Tetragonal IrNi2GaB from first principles

IrNi2GaB was built from IrNi2InB (P4/mmm) by replacing In by Ga.

Our DFT code relaxed the cell in r2SCAN, with our DFT code's soft PAW datasets, plane waves to 500 eV, Gaussian smearing of 0.1 eV. A copy was also relaxed with the hybrid HSE06 (our DFT code).

Computing times, on virtual CPUs of a shared AMD EPYC server
Method | k-points | One run
r2SCAN (our DFT code) | 9×9×9 | 39 s on 1 CPU
r2SCAN (VASP) | 9×9×9 | not given
r2SCAN (our DFT code, second run) | 9×9×9 | 27 s on 1 CPU
OFR2 (VASP) | 9×9×9 | not given
HSE06 (our DFT code) | 7×7×7 | 46 s on 2 CPUs
HSEsol (our DFT code) | 7×7×7 | 42 s on 2 CPUs
One run is the wall time to compute the 5-atom cell from scratch, at fixed geometry with those k-points, plus any analysis of its bands, orbitals and charges, which differs between methods.

A machine-learned potential finds that this structure, once disturbed, distorts and gains at least 67 meV per atom. The properties listed below are for a state with no moment on Ni. HSE06 tends to make a metal's bands too wide and its moments too large, so a GGA is often nearer to measurement.

The crystal is tetragonal (P4/mmm). Its primitive cell in POSCAR format:
IrNi2GaB
1.0
3.8227 0 0
0 3.8227 0
0 0 4.0245
B Ni Ga Ir
1 2 1 1
Direct
0 0 0.5
0 0.5 0.5
0.5 0 0.5
0.5 0.5 0
0 0 0

At 0 K, PBEsol in our DFT code finds no imaginary vibration at the zone centre, though the machine-learned potential PET-OMat-S finds it unstable, with imaginary vibration in a supercell of 40 atoms (down to 85i cm⁻¹).

Formation energy (eV/atom): r2SCAN gives −0.184, HSE06 gives −0.265
Volume per atom (Å³): r2SCAN gives 11.76, HSE06 gives 11.70

It has no band gap in r2SCAN, and the states at the Fermi level are mainly Ni d and Ir d. It has none in HSE06 or HSEsol either.